Relaxed structures: Mg2CdZnTe4

In Mg2CdZnTe4, one Zn atom in 4 was replaced by Li, V or In. All runs used one cell of 32 atoms, in which the atoms and the lattice relaxed.

Mg2CdZnTe4 (P3m1), relaxed in PBEsol (VASP):
{"group": "P3m1", "cell": {"a": 4.485, "c": 14.802}, "sites": [["Cd", "1a", 0, 0, 0.7422], ["Mg", "1a", 0, 0, 0.2551], ["Mg", "1c", "2/3", "1/3", 0.0009], ["Te", "1a", 0, 0, 0.0669], ["Te", "1a", 0, 0, 0.5523], ["Te", "1c", "2/3", "1/3", 0.3208], ["Te", "1c", "2/3", "1/3", 0.8125], ["Zn", "1c", "2/3", "1/3", 0.4993]]}

Li substituting for Zn in Mg2CdZnTe4 (P3m1), 1 in 4, relaxed in PBEsol (VASP):
{"group": "P3m1", "cell": {"a": 8.974, "c": 14.823}, "sites": [["Cd", "1c", "2/3", "1/3", 0.2625], ["Cd", "3d", 0.1686, 0.3372, 0.2599], ["Li", "1a", 0, 0, 0.5002], ["Mg", "1a", 0, 0, 0.9995], ["Mg", "1c", "2/3", "1/3", 0.7407], ["Mg", "3d", 0.1646, 0.3291, 0.7457], ["Mg", "3d", 0.5009, 0.0018, 0.9978], ["Te", "1a", 0, 0, 0.1891], ["Te", "1a", 0, 0, 0.6808], ["Te", "1c", "2/3", "1/3", 0.4506], ["Te", "1c", "2/3", "1/3", 0.9299], ["Te", "3d", 0.0025, 0.5013, 0.6785], ["Te", "3d", 0.1669, 0.3338, 0.9345], ["Te", "3d", 0.17, 0.34, 0.4465], ["Te", "3d", 0.5012, 0.0024, 0.1865], ["Zn", "3d", 0.0075, 0.5037, 0.4996]]}

V substituting for Zn in Mg2CdZnTe4 (P3m1), 1 in 4, spin-polarized, relaxed in PBEsol (VASP):
{"group": "P3m1", "cell": {"a": 9.011, "c": 14.713}, "sites": [["Cd", "1c", "2/3", "1/3", 0.2578], ["Cd", "3d", 0.168, 0.3359, 0.2583], ["Mg", "1a", 0, 0, 0.0011], ["Mg", "1c", "2/3", "1/3", 0.7457], ["Mg", "3d", 0.001, 0.5005, 0.9979], ["Mg", "3d", 0.1652, 0.3303, 0.7435], ["Te", "1a", 0, 0, 0.1908], ["Te", "1a", 0, 0, 0.6724], ["Te", "1c", "2/3", "1/3", 0.4486], ["Te", "1c", "2/3", "1/3", 0.9348], ["Te", "3d", 0.1658, 0.3315, 0.9332], ["Te", "3d", 0.1692, 0.3384, 0.4496], ["Te", "3d", 0.5001, 0.0003, 0.6812], ["Te", "3d", 0.5002, 0.0003, 0.1876], ["V", "1a", 0, 0, 0.4894], ["Zn", "3d", 0.5005, 0.001, 0.5018]]}

In substituting for Zn in Mg2CdZnTe4 (P3m1), 1 in 4, spin-polarized, relaxed in PBEsol (VASP):
{"group": "P3m1", "cell": {"a": 9.087, "c": 14.752}, "sites": [["Cd", "1c", "2/3", "1/3", 0.259], ["Cd", "3d", 0.1695, 0.339, 0.253], ["In", "1a", 0, 0, 0.4879], ["Mg", "1a", 0, 0, 0.0018], ["Mg", "1c", "2/3", "1/3", 0.7445], ["Mg", "3d", 0.167, 0.3341, 0.7467], ["Mg", "3d", 0.5004, 0.0008, 0.9971], ["Te", "1a", 0, 0, 0.1925], ["Te", "1a", 0, 0, 0.687], ["Te", "1c", "2/3", "1/3", 0.4501], ["Te", "1c", "2/3", "1/3", 0.9332], ["Te", "3d", 0.0004, 0.5002, 0.6822], ["Te", "3d", 0.1662, 0.3325, 0.936], ["Te", "3d", 0.1815, 0.3629, 0.4437], ["Te", "3d", 0.5019, 0.0038, 0.1862], ["Zn", "3d", 0.501, 0.002, 0.5031]]}
